Relaxed structures: Sc2AlN3

The Al and Sc atoms of Sc2AlN3 were arranged in different patterns on the sites that they share. All patterns used one cell of 12 atoms with 6 of these sites, and the atoms and the lattice relaxed.

Sc2AlN3 (P-3m1), P-3m1 order with 33% unlike pairs, relaxed in PBEsol:
{"group": "P-3m1", "cell": {"a": 3.075, "c": 7.475}, "sites": [["Al", "1a", 0, 0, 0], ["N", "1b", 0, 0, 0.5], ["N", "2d", "1/3", "2/3", 0.8493], ["Sc", "2d", "1/3", "2/3", 0.325]]}

Sc2AlN3 (P-3m1), P3m1 order with 33% unlike pairs, relaxed in PBEsol:
{"group": "P-3m1", "cell": {"a": 3.075, "c": 14.951}, "sites": [["Al", "2d", "1/3", "2/3", 0.8372], ["N", "2c", 0, 0, 0.2381], ["N", "2d", "1/3", "2/3", 0.0873], ["N", "2d", "1/3", "2/3", 0.5873], ["Sc", "1a", 0, 0, 0], ["Sc", "1b", 0, 0, 0.5], ["Sc", "2d", "1/3", "2/3", 0.3252]]}

Sc2AlN3 (P-3m1), P-3m1 order with 17% unlike pairs, relaxed in PBEsol:
{"group": "P-3m1", "cell": {"a": 3.069, "c": 15.014}, "sites": [["Al", "2d", "1/3", "2/3", 0.0772], ["N", "1a", 0, 0, 0], ["N", "1b", 0, 0, 0.5], ["N", "2d", "1/3", "2/3", 0.326], ["N", "2d", "1/3", "2/3", 0.8482], ["Sc", "2c", 0, 0, 0.2389], ["Sc", "2d", "1/3", "2/3", 0.587]]}

Sc2AlN3 (P-3m1), P3m1 order with 17% unlike pairs, relaxed in PBEsol:
{"group": "P-3m1", "cell": {"a": 3.069, "c": 15.014}, "sites": [["Al", "2d", "1/3", "2/3", 0.5772], ["N", "1a", 0, 0, 0], ["N", "1b", 0, 0, 0.5], ["N", "2d", "1/3", "2/3", 0.3482], ["N", "2d", "1/3", "2/3", 0.826], ["Sc", "2c", 0, 0, 0.2612], ["Sc", "2d", "1/3", "2/3", 0.087]]}
